Computed properties of K2MgFeF6 (C2/m)

The starting structure is that of NaFeF3 (Cmcm), with half of the Fe replaced by Mg and Na replaced by K in one ordered arrangement.

How was it computed?
The DFT code relaxed the cell in PBE, with the DFT code's soft PAW datasets, plane waves to 420 eV, Gaussian smearing of 0.02 eV. That geometry also served for the hybrid HSE06. A copy was also relaxed with the machine-learned potential PET-OMat-S+D3(BJ).

Computing times, on virtual CPUs of a shared Intel Xeon (Granite Rapids) server
Method | k-points | One run
PBE | 8×8×3 | 79 s on 2 CPUs
r2SCAN+rVV10 | 8×8×3 | 82 s on 4 CPUs
HSE06 | 5×5×2 | 6.4 min on 2 CPUs
PET-OMat-S+D3(BJ) | n/a | under 1 s on 1 CPU
One run is the wall time to compute the 10-atom cell from scratch, at fixed geometry with those k-points, plus any analysis of its bands, orbitals and charges, which differs between methods.

Bulk K2MgFeF6 was computed with parallel spins. At its relaxed geometry under PBE, the lower of two antiparallel starts ends within 15 meV per magnetic atom, so the true order is left open.

Where are the atoms?
The crystal is monoclinic, C2/m (No. 12), with a = 11.317 Å, b = 3.217 Å, c = 7.767 Å, β = 90.7°. Its sites are F 4i (0.0524, 0, 0.249), 4i (0.3788, 0, 0.459), 4i (0.3867, 0, 0.042); Mg 2a (0, 0, 0); K 4i (0.7469, 0, 0.252); Fe 2c (0, 0, 1/2). K has 8 F at 2.68 to 2.79 Å; Mg has 6 F at 2.01 to 2.09 Å; Fe has 6 F at 2.05 to 2.14 Å.

What is known of its stability?
At 0 K, PBE finds no imaginary vibration at the zone centre.

What does the calculation predict?
Property | PBE | HSE06 | PET-OMat-S+D3(BJ)
Band gap (eV) | 0.34 | 3.88 | n/a
Formation energy (eV/atom) | −2.731 | n/a | n/a
Spin moment per atom (μB) | 0.40 | 0.40 | n/a
Volume per atom (Å³) | 14.14 | n/a | 13.78
Bulk modulus (GPa) | 53 | n/a | 58
Shear modulus (GPa) | 27 | n/a | 30

In PBE the valence edge is mainly Fe d; the conduction edge is mainly Fe d.